Relaxed structures: CaMgGe2Si2

In CaMgGe2Si2, one Ge atom in 8 (site 2 of 2) was replaced by Sn or Bi. All runs used one cell of 24 atoms, in which the atoms and the lattice relaxed.

Sn substituting for Ge (site 2 of 2) in CaMgGe2Si2 (R3m), 1 in 8, relaxed in PBEsol:
{"group": "R3m", "cell": {"a": 7.742, "c": 29.68}, "sites": [["Ca", "3a", 0, 0, 0.0835], ["Ca", "9b", 0.1692, 0.3385, 0.4182], ["Ge", "3a", 0, 0, 0.6456], ["Ge", "9b", 0.0204, 0.5102, 0.6419], ["Ge", "9b", 0.167, 0.334, 0.6823], ["Mg", "3a", 0, 0, 0.9137], ["Mg", "9b", 0.1675, 0.335, 0.2495], ["Si", "3a", 0, 0, 0.1882], ["Si", "3a", 0, 0, 0.8221], ["Si", "9b", 0.0014, 0.5007, 0.821], ["Si", "9b", 0.0031, 0.5016, 0.1876], ["Sn", "3a", 0, 0, 0.3456]]}

Bi substituting for Ge (site 2 of 2) in CaMgGe2Si2 (R3m), 1 in 8, relaxed in PBEsol:
{"group": "R3m", "cell": {"a": 7.723, "c": 30.256}, "sites": [["Bi", "3a", 0, 0, 0.6534], ["Ca", "3a", 0, 0, 0.9164], ["Ca", "9b", 0.0088, 0.5044, 0.9132], ["Ge", "3a", 0, 0, 0.3546], ["Ge", "9b", 0.1676, 0.3353, 0.9834], ["Ge", "9b", 0.1839, 0.3679, 0.6923], ["Mg", "3a", 0, 0, 0.0897], ["Mg", "9b", 0.0046, 0.5023, 0.0846], ["Si", "3a", 0, 0, 0.1781], ["Si", "3a", 0, 0, 0.8117], ["Si", "9b", 0.1679, 0.3358, 0.5123], ["Si", "9b", 0.1687, 0.3373, 0.1462]]}
